Relaxed structures: Pt3In

In Pt3In, one In atom in 8 was replaced by Cu or Bi. All runs used one cell of 32 atoms, in which the atoms and the lattice relaxed.

Cu substituting for In in Pt3In (Pm-3m), 1 in 8, relaxed in r2SCAN:
{"group": "Pm-3m", "cell": {"a": 7.994}, "sites": [["Cu", "1a", 0, 0, 0], ["In", "1b", 0.5, 0.5, 0.5], ["In", "3c", 0, 0.5, 0.5], ["In", "3d", 0, 0, 0.5], ["Pt", "12i", 0, 0.2459, 0.2459], ["Pt", "12j", 0.2489, 0.2489, 0.5]]}

Cu substituting for In in Pt3In (Pm-3m), 1 in 8, relaxed in PBEsol:
{"group": "Pm-3m", "cell": {"a": 7.951}, "sites": [["Cu", "1a", 0, 0, 0], ["In", "1b", 0.5, 0.5, 0.5], ["In", "3c", 0, 0.5, 0.5], ["In", "3d", 0, 0, 0.5], ["Pt", "12i", 0, 0.2458, 0.2458], ["Pt", "12j", 0.2489, 0.2489, 0.5]]}

Cu substituting for In in Pt3In (Pm-3m), 1 in 8, relaxed in HSE06:
{"group": "Pm-3m", "cell": {"a": 7.978}, "sites": [["Cu", "1a", 0, 0, 0], ["In", "1b", 0.5, 0.5, 0.5], ["In", "3c", 0, 0.5, 0.5], ["In", "3d", 0, 0, 0.5], ["Pt", "12i", 0, 0.2463, 0.2463], ["Pt", "12j", 0.2489, 0.2489, 0.5]]}

Bi substituting for In in Pt3In (Pm-3m), 1 in 8, relaxed in r2SCAN:
{"group": "Pm-3m", "cell": {"a": 8.054}, "sites": [["Bi", "1a", 0, 0, 0], ["In", "1b", 0.5, 0.5, 0.5], ["In", "3c", 0, 0.5, 0.5], ["In", "3d", 0, 0, 0.5], ["Pt", "12i", 0, 0.2537, 0.2537], ["Pt", "12j", 0.2508, 0.2508, 0.5]]}

Bi substituting for In in Pt3In (Pm-3m), 1 in 8, relaxed in PBEsol:
{"group": "Pm-3m", "cell": {"a": 8.011}, "sites": [["Bi", "1a", 0, 0, 0], ["In", "1b", 0.5, 0.5, 0.5], ["In", "3c", 0, 0.5, 0.5], ["In", "3d", 0, 0, 0.5], ["Pt", "12i", 0, 0.2536, 0.2536], ["Pt", "12j", 0.2507, 0.2507, 0.5]]}

Bi substituting for In in Pt3In (Pm-3m), 1 in 8, relaxed in HSE06:
{"group": "Pm-3m", "cell": {"a": 8.034}, "sites": [["Bi", "1a", 0, 0, 0], ["In", "1b", 0.5, 0.5, 0.5], ["In", "3c", 0, 0.5, 0.5], ["In", "3d", 0, 0, 0.5], ["Pt", "12i", 0, 0.2532, 0.2532], ["Pt", "12j", 0.2507, 0.2507, 0.5]]}

Bi substituting for In in Pt3In (Pm-3m), 1 in 8, relaxed in HISS:
{"group": "Pm-3m", "cell": {"a": 8.004}, "sites": [["Bi", "1a", 0, 0, 0], ["In", "1b", 0.5, 0.5, 0.5], ["In", "3c", 0, 0.5, 0.5], ["In", "3d", 0, 0, 0.5], ["Pt", "12i", 0, 0.253, 0.253], ["Pt", "12j", 0.2507, 0.2507, 0.5]]}
